Relaxed structures: Cd3Zn3S4Te2

In Cd3Zn3S4Te2, one Te atom in 8 (site 2 of 2) was replaced by Cl or Sb. All runs used one cell of 48 atoms, in which the atoms and the lattice relaxed.

Cl substituting for Te (site 2 of 2) in Cd3Zn3S4Te2 (P3m1), 1 in 8, relaxed in r2SCAN:
{"group": "P3m1", "cell": {"a": 8.313, "c": 20.409}, "sites": [["Cd", "1a", 0, 0, 0.487], ["Cd", "1a", 0, 0, 0.9945], ["Cd", "1b", "1/3", "2/3", 0.8274], ["Cd", "3d", 0.0019, 0.5009, 0.9946], ["Cd", "3d", 0.3339, 0.167, 0.8294], ["Cd", "3d", 0.5002, 0.0003, 0.4868], ["Cl", "1a", 0, 0, 0.1479], ["S", "1b", "1/3", "2/3", 0.3001], ["S", "1b", "1/3", "2/3", 0.9527], ["S", "1c", "2/3", "1/3", 0.4431], ["S", "1c", "2/3", "1/3", 0.7876], ["S", "3d", 0.1662, 0.3324, 0.7876], ["S", "3d", 0.1666, 0.3331, 0.4441], ["S", "3d", 0.3306, 0.1653, 0.2989], ["S", "3d", 0.3335, 0.1668, 0.9553], ["Te", "1a", 0, 0, 0.6251], ["Te", "3d", 0.0034, 0.5017, 0.1346], ["Te", "3d", 0.5, 0.0001, 0.6252], ["Zn", "1b", "1/3", "2/3", 0.1876], ["Zn", "1c", "2/3", "1/3", 0.3296], ["Zn", "1c", "2/3", "1/3", 0.674], ["Zn", "3d", 0.1665, 0.3331, 0.6739], ["Zn", "3d", 0.1671, 0.3342, 0.3305], ["Zn", "3d", 0.3416, 0.1708, 0.1868]]}

Cl substituting for Te (site 2 of 2) in Cd3Zn3S4Te2 (P3m1), 1 in 8, relaxed in PBEsol:
{"group": "P3m1", "cell": {"a": 8.246, "c": 20.217}, "sites": [["Cd", "1a", 0, 0, 0.4869], ["Cd", "1a", 0, 0, 0.9869], ["Cd", "1b", "1/3", "2/3", 0.8277], ["Cd", "3d", 0.004, 0.502, 0.9965], ["Cd", "3d", 0.334, 0.167, 0.8296], ["Cd", "3d", 0.5003, 0.0006, 0.4866], ["Cl", "1a", 0, 0, 0.1452], ["S", "1b", "1/3", "2/3", 0.3012], ["S", "1b", "1/3", "2/3", 0.9529], ["S", "1c", "2/3", "1/3", 0.4432], ["S", "1c", "2/3", "1/3", 0.7883], ["S", "3d", 0.1662, 0.3323, 0.7883], ["S", "3d", 0.1665, 0.333, 0.4446], ["S", "3d", 0.3303, 0.1652, 0.2988], ["S", "3d", 0.3366, 0.1683, 0.9556], ["Te", "1a", 0, 0, 0.6251], ["Te", "3d", 0.0034, 0.5017, 0.1353], ["Te", "3d", 0.5, 0, 0.6251], ["Zn", "1b", "1/3", "2/3", 0.1883], ["Zn", "1c", "2/3", "1/3", 0.3286], ["Zn", "1c", "2/3", "1/3", 0.6741], ["Zn", "3d", 0.1665, 0.3331, 0.6742], ["Zn", "3d", 0.1667, 0.3334, 0.3303], ["Zn", "3d", 0.3357, 0.1678, 0.1858]]}

Cl substituting for Te (site 2 of 2) in Cd3Zn3S4Te2 (P3m1), 1 in 8, relaxed in r2SCAN+rVV10:
{"group": "P3m1", "cell": {"a": 8.267, "c": 20.299}, "sites": [["Cd", "1a", 0, 0, 0.4868], ["Cd", "1a", 0, 0, 0.9995], ["Cd", "1b", "1/3", "2/3", 0.8273], ["Cd", "3d", 0.0013, 0.5006, 0.9943], ["Cd", "3d", 0.3333, 0.1666, 0.83], ["Cd", "3d", 0.5003, 0.0006, 0.4868], ["Cl", "1a", 0, 0, 0.1472], ["S", "1b", "1/3", "2/3", 0.3001], ["S", "1b", "1/3", "2/3", 0.9525], ["S", "1c", "2/3", "1/3", 0.4426], ["S", "1c", "2/3", "1/3", 0.7883], ["S", "3d", 0.1661, 0.3322, 0.7877], ["S", "3d", 0.1666, 0.3333, 0.4439], ["S", "3d", 0.3304, 0.1652, 0.2987], ["S", "3d", 0.3313, 0.1657, 0.9558], ["Te", "1a", 0, 0, 0.6248], ["Te", "3d", 0.0034, 0.5017, 0.1342], ["Te", "3d", 0.5002, 0.0004, 0.6251], ["Zn", "1b", "1/3", "2/3", 0.1874], ["Zn", "1c", "2/3", "1/3", 0.3287], ["Zn", "1c", "2/3", "1/3", 0.6746], ["Zn", "3d", 0.1665, 0.333, 0.6739], ["Zn", "3d", 0.167, 0.3341, 0.3301], ["Zn", "3d", 0.3408, 0.1704, 0.1862]]}

Sb substituting for Te (site 2 of 2) in Cd3Zn3S4Te2 (P3m1), 1 in 8, spin-polarized, relaxed in r2SCAN:
{"group": "P3m1", "cell": {"a": 8.286, "c": 20.458}, "sites": [["Cd", "1a", 0, 0, 0.4872], ["Cd", "1a", 0, 0, 0.9994], ["Cd", "1b", "1/3", "2/3", 0.8301], ["Cd", "3d", 0.0004, 0.5002, 0.4874], ["Cd", "3d", 0.3339, 0.167, 0.829], ["Cd", "3d", 0.5011, 0.0021, 0.9961], ["S", "1b", "1/3", "2/3", 0.2986], ["S", "1b", "1/3", "2/3", 0.9545], ["S", "1c", "2/3", "1/3", 0.4451], ["S", "1c", "2/3", "1/3", 0.7864], ["S", "3d", 0.1668, 0.3336, 0.4442], ["S", "3d", 0.1669, 0.3338, 0.7873], ["S", "3d", 0.3331, 0.1666, 0.9528], ["S", "3d", 0.3347, 0.1674, 0.3004], ["Sb", "1a", 0, 0, 0.1339], ["Te", "1a", 0, 0, 0.6251], ["Te", "3d", 0.0004, 0.5002, 0.625], ["Te", "3d", 0.5009, 0.0018, 0.1355], ["Zn", "1b", "1/3", "2/3", 0.1848], ["Zn", "1c", "2/3", "1/3", 0.3316], ["Zn", "1c", "2/3", "1/3", 0.6735], ["Zn", "3d", 0.1667, 0.3335, 0.6742], ["Zn", "3d", 0.1669, 0.3337, 0.3307], ["Zn", "3d", 0.3274, 0.1637, 0.1872]]}

Sb substituting for Te (site 2 of 2) in Cd3Zn3S4Te2 (P3m1), 1 in 8, spin-polarized, relaxed in PBEsol:
{"group": "P3m1", "cell": {"a": 8.214, "c": 20.301}, "sites": [["Cd", "1a", 0, 0, 0.4872], ["Cd", "1a", 0, 0, 0.9989], ["Cd", "1b", "1/3", "2/3", 0.8304], ["Cd", "3d", 0.0005, 0.5002, 0.4875], ["Cd", "3d", 0.3341, 0.167, 0.8292], ["Cd", "3d", 0.5011, 0.0021, 0.996], ["S", "1b", "1/3", "2/3", 0.2986], ["S", "1b", "1/3", "2/3", 0.9546], ["S", "1c", "2/3", "1/3", 0.4454], ["S", "1c", "2/3", "1/3", 0.7866], ["S", "3d", 0.1668, 0.3336, 0.4444], ["S", "3d", 0.1669, 0.3338, 0.7876], ["S", "3d", 0.3331, 0.1666, 0.9528], ["S", "3d", 0.3348, 0.1674, 0.3006], ["Sb", "1a", 0, 0, 0.1332], ["Te", "1a", 0, 0, 0.6248], ["Te", "3d", 0.0005, 0.5003, 0.6247], ["Te", "3d", 0.5011, 0.0022, 0.135], ["Zn", "1b", "1/3", "2/3", 0.1846], ["Zn", "1c", "2/3", "1/3", 0.3316], ["Zn", "1c", "2/3", "1/3", 0.6735], ["Zn", "3d", 0.1667, 0.3334, 0.6744], ["Zn", "3d", 0.1669, 0.3338, 0.3305], ["Zn", "3d", 0.3272, 0.1636, 0.1873]]}

Sb substituting for Te (site 2 of 2) in Cd3Zn3S4Te2 (P3m1), 1 in 8, spin-polarized, relaxed in r2SCAN+rVV10:
{"group": "P3m1", "cell": {"a": 8.242, "c": 20.373}, "sites": [["Cd", "1a", 0, 0, 0.4873], ["Cd", "1a", 0, 0, 0.9993], ["Cd", "1b", "1/3", "2/3", 0.8304], ["Cd", "3d", 0.0004, 0.5002, 0.4874], ["Cd", "3d", 0.334, 0.167, 0.829], ["Cd", "3d", 0.5011, 0.0022, 0.9964], ["S", "1b", "1/3", "2/3", 0.2987], ["S", "1b", "1/3", "2/3", 0.9547], ["S", "1c", "2/3", "1/3", 0.4451], ["S", "1c", "2/3", "1/3", 0.7864], ["S", "3d", 0.1668, 0.3335, 0.4441], ["S", "3d", 0.167, 0.3339, 0.7873], ["S", "3d", 0.3331, 0.1665, 0.9527], ["S", "3d", 0.3348, 0.1674, 0.3006], ["Sb", "1a", 0, 0, 0.1337], ["Te", "1a", 0, 0, 0.6249], ["Te", "3d", 0.0005, 0.5002, 0.6248], ["Te", "3d", 0.501, 0.002, 0.1355], ["Zn", "1b", "1/3", "2/3", 0.1849], ["Zn", "1c", "2/3", "1/3", 0.3314], ["Zn", "1c", "2/3", "1/3", 0.6734], ["Zn", "3d", 0.1667, 0.3335, 0.6742], ["Zn", "3d", 0.1669, 0.3337, 0.3305], ["Zn", "3d", 0.3272, 0.1636, 0.1874]]}
